Relaxed structures: Cu2Ga2Se3S

Hydrostatic pressure was applied to Cu2Ga2Se3S. The atoms and the lattice relaxed at each pressure.

Cu2Ga2Se3S (C2), relaxed in AM05+U (VASP):
{"group": "C2", "cell": {"a": 12.194, "b": 5.534, "c": 5.512, "beta": 116.53}, "sites": [["Cu", "4c", 0.1179, 0.8858, 0.8523], ["Ga", "4c", 0.1233, 0.3665, 0.379], ["S", "2b", 0, 0.1263, 0.5], ["Se", "2a", 0, 0.6265, 0], ["Se", "4c", 0.2498, 0.1212, 0.2418]]}

Cu2Ga2Se3S (C2), relaxed in r2SCAN+rVV10 (our DFT code):
{"group": "C2", "cell": {"a": 12.183, "b": 5.518, "c": 5.501, "beta": 116.49}, "sites": [["Cu", "4c", 0.1177, 0.8859, 0.8516], ["Ga", "4c", 0.1233, 0.3666, 0.3787], ["S", "2b", 0, 0.1267, 0.5], ["Se", "2a", 0, 0.6265, 0], ["Se", "4c", 0.2497, 0.1209, 0.2424]]}

Cu2Ga2Se3S (C2), relaxed in MS1 (VASP):
{"group": "C2", "cell": {"a": 12.283, "b": 5.538, "c": 5.544, "beta": 116.45}, "sites": [["Cu", "4c", 0.1179, 0.1353, 0.3544], ["Ga", "4c", 0.1236, 0.6167, 0.8792], ["S", "2a", 0, 0.3756, 0], ["Se", "2b", 0, 0.8773, 0.5], ["Se", "4c", 0.2499, 0.3716, 0.7411]]}

Cu2Ga2Se3S (C2), relaxed in HISS (our DFT code):
{"group": "C2", "cell": {"a": 12.18, "b": 5.568, "c": 5.543, "beta": 116.66}, "sites": [["Cu", "4c", 0.1184, 0.8856, 0.854], ["Ga", "4c", 0.1232, 0.3669, 0.3788], ["S", "2b", 0, 0.135, 0.5], ["Se", "2a", 0, 0.6178, 0], ["Se", "4c", 0.2499, 0.1211, 0.2508]]}

Cu2Ga2Se3S (C2), relaxed in LDA (CP2K):
{"group": "C2", "cell": {"a": 12.126, "b": 5.468, "c": 5.456, "beta": 116.46}, "sites": [["Cu", "4c", 0.118, 0.886, 0.8526], ["Ga", "4c", 0.1231, 0.3662, 0.3791], ["S", "2b", 0, 0.1219, 0.5], ["Se", "2a", 0, 0.6305, 0], ["Se", "4c", 0.2498, 0.1215, 0.2387]]}

Cu2Ga2Se3S (C2), at 1 GPa, relaxed in HSE06 (our DFT code):
{"group": "C2", "cell": {"a": 12.204, "b": 5.563, "c": 5.538, "beta": 116.6}, "sites": [["Cu", "4c", 0.1181, 0.8854, 0.853], ["Ga", "4c", 0.1233, 0.367, 0.3787], ["S", "2b", 0, 0.132, 0.5], ["Se", "2a", 0, 0.6214, 0], ["Se", "4c", 0.2498, 0.1209, 0.2471]]}

Cu2Ga2Se3S (C2), at 1 GPa, relaxed in PBEsol (our DFT code):
{"group": "C2", "cell": {"a": 12.143, "b": 5.479, "c": 5.464, "beta": 116.4}, "sites": [["Cu", "4c", 0.1178, 0.886, 0.8516], ["Ga", "4c", 0.1233, 0.3664, 0.3787], ["S", "2b", 0, 0.1226, 0.5], ["Se", "2a", 0, 0.6307, 0], ["Se", "4c", 0.2498, 0.1209, 0.2383]]}

Cu2Ga2Se3S (C2), at 1 GPa, relaxed in r2SCAN (our DFT code):
{"group": "C2", "cell": {"a": 12.181, "b": 5.519, "c": 5.501, "beta": 116.5}, "sites": [["Cu", "4c", 0.1177, 0.886, 0.8517], ["Ga", "4c", 0.1233, 0.3666, 0.3787], ["S", "2b", 0, 0.1268, 0.5], ["Se", "2a", 0, 0.6262, 0], ["Se", "4c", 0.2497, 0.1209, 0.2427]]}

Cu2Ga2Se3S (C2), at 1 GPa, relaxed in r2SCAN+rVV10 (our DFT code):
{"group": "C2", "cell": {"a": 12.132, "b": 5.495, "c": 5.477, "beta": 116.48}, "sites": [["Cu", "4c", 0.1177, 0.8859, 0.8514], ["Ga", "4c", 0.1233, 0.3666, 0.3786], ["S", "2b", 0, 0.1266, 0.5], ["Se", "2a", 0, 0.6269, 0], ["Se", "4c", 0.2497, 0.1207, 0.242]]}

Cu2Ga2Se3S (C2), at 2 GPa, relaxed in HSE06 (our DFT code):
{"group": "C2", "cell": {"a": 12.153, "b": 5.538, "c": 5.513, "beta": 116.59}, "sites": [["Cu", "4c", 0.118, 0.8854, 0.8528], ["Ga", "4c", 0.1234, 0.367, 0.3786], ["S", "2b", 0, 0.1316, 0.5], ["Se", "2a", 0, 0.6221, 0], ["Se", "4c", 0.2497, 0.1208, 0.2464]]}

Cu2Ga2Se3S (C2), at 2 GPa, relaxed in PBEsol (our DFT code):
{"group": "C2", "cell": {"a": 12.093, "b": 5.457, "c": 5.442, "beta": 116.4}, "sites": [["Cu", "4c", 0.1178, 0.886, 0.8515], ["Ga", "4c", 0.1233, 0.3664, 0.3786], ["S", "2b", 0, 0.1228, 0.5], ["Se", "2a", 0, 0.631, 0], ["Se", "4c", 0.2497, 0.1207, 0.238]]}

Cu2Ga2Se3S (C2), at 2 GPa, relaxed in r2SCAN (our DFT code):
{"group": "C2", "cell": {"a": 12.131, "b": 5.496, "c": 5.477, "beta": 116.49}, "sites": [["Cu", "4c", 0.1177, 0.8859, 0.8514], ["Ga", "4c", 0.1233, 0.3667, 0.3787], ["S", "2b", 0, 0.1268, 0.5], ["Se", "2a", 0, 0.6266, 0], ["Se", "4c", 0.2497, 0.1208, 0.2422]]}

Cu2Ga2Se3S (C2), at 2 GPa, relaxed in r2SCAN+rVV10 (our DFT code):
{"group": "C2", "cell": {"a": 12.084, "b": 5.473, "c": 5.455, "beta": 116.47}, "sites": [["Cu", "4c", 0.1177, 0.8858, 0.8512], ["Ga", "4c", 0.1233, 0.3667, 0.3786], ["S", "2b", 0, 0.1265, 0.5], ["Se", "2a", 0, 0.6273, 0], ["Se", "4c", 0.2497, 0.1206, 0.2415]]}

Cu2Ga2Se3S (C2), at 3 GPa, relaxed in HSE06 (our DFT code):
{"group": "C2", "cell": {"a": 12.104, "b": 5.515, "c": 5.489, "beta": 116.57}, "sites": [["Cu", "4c", 0.118, 0.8853, 0.8525], ["Ga", "4c", 0.1234, 0.367, 0.3786], ["S", "2b", 0, 0.1313, 0.5], ["Se", "2a", 0, 0.6228, 0], ["Se", "4c", 0.2497, 0.1206, 0.2457]]}

Cu2Ga2Se3S (C2), at 3 GPa, relaxed in PBEsol (our DFT code):
{"group": "C2", "cell": {"a": 12.045, "b": 5.436, "c": 5.421, "beta": 116.39}, "sites": [["Cu", "4c", 0.1177, 0.8859, 0.8512], ["Ga", "4c", 0.1233, 0.3665, 0.3785], ["S", "2b", 0, 0.1229, 0.5], ["Se", "2a", 0, 0.6313, 0], ["Se", "4c", 0.2497, 0.1205, 0.2377]]}

Cu2Ga2Se3S (C2), at 3 GPa, relaxed in r2SCAN (our DFT code):
{"group": "C2", "cell": {"a": 12.084, "b": 5.474, "c": 5.455, "beta": 116.48}, "sites": [["Cu", "4c", 0.1177, 0.8858, 0.8512], ["Ga", "4c", 0.1233, 0.3667, 0.3786], ["S", "2b", 0, 0.1267, 0.5], ["Se", "2a", 0, 0.6271, 0], ["Se", "4c", 0.2497, 0.1206, 0.2418]]}

Cu2Ga2Se3S (C2), at 3 GPa, relaxed in r2SCAN+rVV10 (our DFT code):
{"group": "C2", "cell": {"a": 12.039, "b": 5.453, "c": 5.434, "beta": 116.47}, "sites": [["Cu", "4c", 0.1176, 0.8857, 0.851], ["Ga", "4c", 0.1234, 0.3667, 0.3785], ["S", "2b", 0, 0.1265, 0.5], ["Se", "2a", 0, 0.6278, 0], ["Se", "4c", 0.2496, 0.1204, 0.2411]]}

Cu2Ga2Se3S (C2), at 4 GPa, relaxed in AM05+U (VASP):
{"group": "C2", "cell": {"a": 11.986, "b": 5.44, "c": 5.415, "beta": 116.49}, "sites": [["Cu", "4c", 0.1176, 0.8856, 0.8513], ["Ga", "4c", 0.1235, 0.3666, 0.3788], ["S", "2b", 0, 0.1256, 0.5], ["Se", "2a", 0, 0.6287, 0], ["Se", "4c", 0.2497, 0.1206, 0.2394]]}

Cu2Ga2Se3S (C2), at 4 GPa, relaxed in r2SCAN+rVV10 (our DFT code):
{"group": "C2", "cell": {"a": 11.995, "b": 5.434, "c": 5.414, "beta": 116.46}, "sites": [["Cu", "4c", 0.1176, 0.8856, 0.8508], ["Ga", "4c", 0.1234, 0.3668, 0.3784], ["S", "2b", 0, 0.1265, 0.5], ["Se", "2a", 0, 0.6282, 0], ["Se", "4c", 0.2496, 0.1202, 0.2407]]}

Cu2Ga2Se3S (C2), at 4 GPa, relaxed in MS1 (VASP):
{"group": "C2", "cell": {"a": 12.075, "b": 5.459, "c": 5.427, "beta": 116.34}, "sites": [["Cu", "4c", 0.1182, 0.884, 0.8513], ["Ga", "4c", 0.1228, 0.3673, 0.3772], ["S", "2b", 0, 0.1264, 0.5], ["Se", "2a", 0, 0.6309, 0], ["Se", "4c", 0.2494, 0.1201, 0.2396]]}

Cu2Ga2Se3S (C2), at 4 GPa, relaxed in HISS (our DFT code):
{"group": "C2", "cell": {"a": 11.995, "b": 5.475, "c": 5.448, "beta": 116.6}, "sites": [["Cu", "4c", 0.1181, 0.8853, 0.8533], ["Ga", "4c", 0.1234, 0.3671, 0.3787], ["S", "2b", 0, 0.1333, 0.5], ["Se", "2a", 0, 0.6207, 0], ["Se", "4c", 0.2497, 0.1207, 0.2478]]}

Cu2Ga2Se3S (C2), at 4 GPa, relaxed in LDA (CP2K):
{"group": "C2", "cell": {"a": 11.943, "b": 5.388, "c": 5.376, "beta": 116.43}, "sites": [["Cu", "4c", 0.1179, 0.8859, 0.852], ["Ga", "4c", 0.1232, 0.3663, 0.3788], ["S", "2b", 0, 0.1223, 0.5], ["Se", "2a", 0, 0.6314, 0], ["Se", "4c", 0.2497, 0.121, 0.2378]]}
